Hf4ZrTi3O4 (Cm)

This crystal was built from Ti2O (P-3m1) by making a 1 + 1 superlattice of Ti and Hf (11-20) planes, then replacing 25% of the Ti by Zr in an ordered pattern.

Method
r2SCAN: meta-GGA DFT (VASP), gave the structure
PBEsol: plane-wave DFT (VASP), relaxed for itself
MACE-MPA-0: machine-learned potential, relaxed for itself

Computing times, on virtual CPUs of a shared Intel Xeon server
Method | k-points | One run
r2SCAN (VASP) | 6×6×6 | not given
r2SCAN (GPAW) | 6×6×6 | 16 min on 8 CPUs
PBEsol (VASP) | 6×6×6 | not given
MACE-MPA-0 | n/a | under 1 s on 1 CPU
PBEsol+DMFT (w2dynamics) | 6×6×6 | not given
One run is the wall time to compute the 12-atom cell from scratch, at fixed geometry with those k-points, plus any analysis of its bands, orbitals and charges, which differs between methods. DMFT's k-points and times are for primitive cells, which can have fewer atoms, and one run covers its bands and all the iterations of its loop.

The density of states is a broadened average over interpolated bands, and can be 20% or more from the value at the Fermi level itself.

Structure
{"space_group": "Cm (No. 8)", "abc_angstrom": [10.098, 6.256, 7.375], "angles": [90, 132.95, 90], "sites": [["O", "4b", 0.2518, 0.2607, 0.0081], ["O", "2a", 0.4982, 0, 0.4976], ["O", "2a", 0.9901, 0, 0.4839], ["Hf", "4b", 0.0503, 0.2513, 0.3278], ["Zr", "2a", 0.2983, 0, 0.8358], ["Ti", "2a", 0.8011, 0, 0.8343], ["Hf", "4b", 0.4544, 0.2512, 0.6729], ["Ti", "2a", 0.1981, 0, 0.1646], ["Ti", "2a", 0.7013, 0, 0.1661]]}

Properties
Property | r2SCAN | PBEsol | MACE-MPA-0
Formation energy (eV/atom) | −1.923 | −1.844 | −1.789
Volume per atom (Å³) | 14.21 | 13.96 | 14.35
Bulk modulus (GPa) | n/a | n/a | 175
Density of states within 0.4 eV of E_F (states/eV per atom) | 0.31 | 0.38 | n/a

It has no band gap in r2SCAN, and the states at the Fermi level are mainly Ti d and Hf d. Dynamical mean-field theory (PBEsol+DMFT in w2dynamics; U = 4.6 eV and J = 0.57 eV on Ti d; a static U of 8 eV on O p) describes the paramagnet at 600 K. Such results depend on U and J, and some true Mott insulators stay metals. The paramagnet is a Fermi liquid. It has a mass enhancement of 1.1 and no large unscreened d moment.

Stability
At 0 K, MACE-MPA-0 finds no imaginary vibration at the zone centre. Its r2SCAN energy of mixing from HfTiO and HfZrO in the P2/m structure is +13 meV/atom.